Crystal record: Pt4B3 (C2/c)

Pt4B3 was modelled from Ni4B3 (C2/c) by replacing Ni by Pt.

We optimised the atoms and lattice with plane-wave PBEsol, keeping the symmetry.

Computing times, on virtual CPUs of a shared Intel Xeon (Granite Rapids) server
Method | k-points | One run
PBEsol | 9×9×4 | 2 min on 2 CPUs
r2SCAN | 9×9×4 | 4.2 min on 1 CPU
One run is the wall time to compute the 14-atom cell from scratch, at fixed geometry with those k-points, plus any analysis of its bands, orbitals and charges, which differs between methods.

The cell's proportions changed by 46% as it relaxed. The density of states is a broadened average over interpolated bands, and can be 20% or more from the value at the Fermi level itself.

The crystal is monoclinic, C2/c (No. 15), with a = 6.881 Å, b = 5.343 Å, c = 9.030 Å, β = 99.6°. Its sites are B 8f (0.271, 0.057, 0.556), 4e (0, 0.200, 3/4); Pt 8f (0.217, 0.128, 0.297), 8f (0.452, 0.252, 0.006).

Property | PBEsol
Formation energy (eV/atom) | −0.090
Volume per atom (Å³) | 11.69
Density of states within 0.4 eV of E_F (states/eV per atom) | 0.23

It has no band gap in PBEsol. The machine-learned potential SevenNet-0 has no result, as it relaxes the crystal to another structure.